Relaxed structures: Au5Ag3In6Sn2

One point defect at a time was put into Au5Ag3In6Sn2: Sn-on-In antisite (site 1 of 4); Au-on-In antisite (site 4 of 4); Sn vacancy (next to 1 Ag and 6 Au). The perfect cell has 32 atoms. Its lattice was held, and the atoms relaxed.

Au5Ag3In6Sn2 (Pmm2), relaxed in r2SCAN+SOC:
{"group": "Pmm2", "cell": {"a": 3.673, "b": 8.749, "c": 10.523}, "sites": [["Ag", "1a", 0, 0, 0.5872], ["Ag", "1c", 0.5, 0, 0.0846], ["Ag", "1d", 0.5, 0.5, 0.0882], ["Au", "1b", 0, 0.5, 0.5897], ["Au", "2g", 0, 0.2484, 0.4116], ["Au", "2h", 0.5, 0.2516, 0.9141], ["In", "1a", 0, 0, 0.8523], ["In", "1b", 0, 0.5, 0.8533], ["In", "2g", 0, 0.2492, 0.1435], ["In", "2h", 0.5, 0.2542, 0.6482], ["Sn", "1c", 0.5, 0, 0.3524], ["Sn", "1d", 0.5, 0.5, 0.3573]]}

A neutral Sn-on-In antisite (site 1 of 4) in Au5Ag3In6Sn2 (Pmm2), 32-atom cell, relaxed in r2SCAN:
32
Lattice="7.3639 0 0 0 8.7741 0 -3.682 0 10.5392" pbc="T T T"
Ag 2.152 0 0.914
Ag 5.212 0 0.914
Ag 1.532 4.387 0.949
Ag 5.832 4.387 0.949
In 0 1.952 1.491
In 3.682 2.432 1.505
In 3.682 6.342 1.505
In 0 6.822 1.491
Sn 1.872 0 3.723
Sn 5.492 0 3.723
Sn 1.821 4.387 3.77
Sn 5.543 4.387 3.77
Au 0 2.16 4.314
Au 3.682 2.193 4.336
Au 0 6.614 4.314
Au 3.682 6.581 4.336
Ag 0 0 6.168
Ag 3.682 0 6.212
Au 0 4.387 6.217
Au 3.682 4.387 6.217
In -1.831 2.235 6.819
In 1.831 2.235 6.819
In -1.831 6.539 6.819
In 1.831 6.539 6.819
In 0 0 8.924
In 0 4.387 9.03
In 3.682 4.387 8.96
Sn 3.682 0 9.06
Au -1.819 2.212 9.64
Au 1.819 2.212 9.64
Au -1.819 6.562 9.64
Au 1.819 6.562 9.64

A neutral Sn-on-In antisite (site 1 of 4) in Au5Ag3In6Sn2 (Pmm2), 32-atom cell, relaxed in PBEsol:
32
Lattice="7.1832 0 0 0 8.8035 0 -3.5916 0 10.4464" pbc="T T T"
Ag 2.087 0 0.888
Ag 5.097 0 0.888
Ag 1.512 4.402 0.915
Ag 5.671 4.402 0.915
In 0 1.983 1.489
In 3.592 2.417 1.508
In 3.592 6.386 1.508
In 0 6.821 1.489
Sn 1.825 0 3.674
Sn 5.358 0 3.674
Sn 1.773 4.402 3.712
Sn 5.41 4.402 3.712
Au 0 2.174 4.303
Au 3.592 2.197 4.325
Au 0 6.629 4.303
Au 3.592 6.606 4.325
Ag 0 0 6.096
Ag 3.592 0 6.145
Au 3.592 4.402 6.137
Au 0 4.402 6.153
In -1.787 2.232 6.768
In 1.787 2.232 6.768
In -1.787 6.572 6.768
In 1.787 6.572 6.768
In 0 0 8.834
In 3.592 4.402 8.869
Sn 3.592 0 8.972
In 0 4.402 8.954
Au -1.769 2.216 9.571
Au 1.769 2.216 9.571
Au -1.769 6.587 9.571
Au 1.769 6.587 9.571

A neutral Au-on-In antisite (site 4 of 4) in Au5Ag3In6Sn2 (Pmm2), 32-atom cell, relaxed in r2SCAN:
32
Lattice="7.3639 0 0 0 8.7741 0 -3.682 0 10.5392" pbc="T T T"
Ag 2.16 0 0.919
Ag 5.203 0 0.919
Ag 1.493 4.387 0.922
Ag 5.871 4.387 0.922
In 0 1.93 1.481
In 3.682 2.456 1.46
In 3.682 6.318 1.46
In 0 6.844 1.481
Sn 1.861 0 3.726
Sn 5.502 0 3.726
Sn 1.815 4.387 3.748
Sn 5.549 4.387 3.748
Au 0 2.163 4.322
Au 3.682 2.209 4.3
Au 0 6.611 4.322
Au 3.682 6.565 4.3
Ag 0 0 6.179
Ag 3.682 0 6.171
Au 0 4.387 6.223
Au 3.682 4.387 6.207
In -1.87 2.265 6.872
In 1.87 2.265 6.872
In -1.87 6.509 6.872
In 1.87 6.509 6.872
In 0 0 8.925
In 3.682 0 9.003
In 0 4.387 9.039
Au 3.682 4.387 9.001
Au -1.863 2.2 9.658
Au 1.863 2.2 9.658
Au -1.863 6.574 9.658
Au 1.863 6.574 9.658

A neutral Au-on-In antisite (site 4 of 4) in Au5Ag3In6Sn2 (Pmm2), 32-atom cell, relaxed in PBEsol:
32
Lattice="7.1832 0 0 0 8.8035 0 -3.5916 0 10.4464" pbc="T T T"
Ag 2.081 0 0.878
Ag 5.103 0 0.878
Ag 1.479 4.402 0.893
Ag 5.704 4.402 0.893
In 0 1.976 1.497
In 3.592 2.427 1.463
In 3.592 6.376 1.463
In 0 6.827 1.497
Sn 1.821 0 3.669
Sn 5.362 0 3.669
Sn 1.768 4.402 3.696
Sn 5.415 4.402 3.696
Au 0 2.172 4.325
Au 3.592 2.206 4.294
Au 0 6.631 4.325
Au 3.592 6.598 4.294
Ag 0 0 6.117
Ag 3.592 0 6.12
Au 3.592 4.402 6.128
Au 0 4.402 6.161
In -1.823 2.257 6.807
In 1.823 2.257 6.807
In -1.823 6.546 6.807
In 1.823 6.546 6.807
In 0 0 8.845
In 3.592 0 8.936
Au 3.592 4.402 8.899
In 0 4.402 8.964
Au -1.831 2.217 9.578
Au 1.831 2.217 9.578
Au -1.831 6.586 9.578
Au 1.831 6.586 9.578

A neutral Sn vacancy (next to 1 Ag and 6 Au) in Au5Ag3In6Sn2 (Pmm2), 32-atom cell, relaxed in r2SCAN:
{"group": "Amm2", "cell": {"a": 8.774, "b": 7.364, "c": 21.078}, "sites": [["Ag", "2a", 0, 0, 0.2908], ["Ag", "2a", 0, 0, 0.7913], ["Ag", "2b", 0.5, 0, 0.294], ["Ag", "2b", 0.5, 0, 0.7937], ["Ag", "4d", 0, 0.2119, 0.5468], ["Au", "4c", 0.2525, 0, 0.2065], ["Au", "4c", 0.2545, 0, 0.705], ["Au", "4e", 0.5, 0.2221, 0.0431], ["Au", "8f", 0.2444, 0.2473, 0.9577], ["In", "4c", 0.2328, 0, 0.0733], ["In", "4c", 0.2823, 0, 0.5692], ["In", "4d", 0, 0.2465, 0.678], ["In", "4e", 0.5, 0.248, 0.1755], ["In", "8f", 0.2541, 0.2472, 0.3249], ["Sn", "2a", 0, 0, 0.424], ["Sn", "2a", 0, 0, 0.9247], ["Sn", "2b", 0.5, 0, 0.9284]]}

A neutral Sn vacancy (next to 1 Ag and 6 Au) in Au5Ag3In6Sn2 (Pmm2), 32-atom cell, relaxed in PBEsol (doubtful: this method may have relaxed the cell to another structure than the given one):
{"group": "Amm2", "cell": {"a": 8.803, "b": 7.183, "c": 20.893}, "sites": [["Ag", "2a", 0, 0, 0.2895], ["Ag", "2a", 0, 0, 0.7929], ["Ag", "2b", 0.5, 0, 0.294], ["Ag", "2b", 0.5, 0, 0.7928], ["Ag", "4d", 0, 0.2455, 0.544], ["Au", "4c", 0.2509, 0, 0.7078], ["Au", "4c", 0.2539, 0, 0.2073], ["Au", "4e", 0.5, 0.2474, 0.0417], ["Au", "8f", 0.2492, 0.2438, 0.4574], ["In", "4c", 0.2517, 0, 0.0732], ["In", "4c", 0.2599, 0, 0.5724], ["In", "4d", 0, 0.2481, 0.6765], ["In", "4e", 0.5, 0.2484, 0.6752], ["In", "8f", 0.2541, 0.2472, 0.3246], ["Sn", "2a", 0, 0, 0.4235], ["Sn", "2a", 0, 0, 0.9268], ["Sn", "2b", 0.5, 0, 0.9286]]}

A neutral Sn vacancy (next to 1 Ag and 6 Au) in Au5Ag3In6Sn2 (Pmm2), 32-atom cell, relaxed in r2SCAN+SOC:
{"group": "Amm2", "cell": {"a": 8.749, "b": 7.346, "c": 21.046}, "sites": [["Ag", "2a", 0, 0, 0.291], ["Ag", "2a", 0, 0, 0.7909], ["Ag", "2b", 0.5, 0, 0.2937], ["Ag", "2b", 0.5, 0, 0.7936], ["Ag", "4d", 0, 0.2119, 0.5471], ["Au", "4c", 0.2524, 0, 0.2068], ["Au", "4c", 0.2546, 0, 0.7048], ["Au", "4e", 0.5, 0.2214, 0.0426], ["Au", "8f", 0.2437, 0.2465, 0.9579], ["In", "4c", 0.2334, 0, 0.0737], ["In", "4c", 0.2835, 0, 0.569], ["In", "4d", 0, 0.2467, 0.6781], ["In", "4e", 0.5, 0.2477, 0.175], ["In", "8f", 0.2544, 0.2471, 0.3251], ["Sn", "2a", 0, 0, 0.4243], ["Sn", "2a", 0, 0, 0.9242], ["Sn", "2b", 0.5, 0, 0.9284]]}
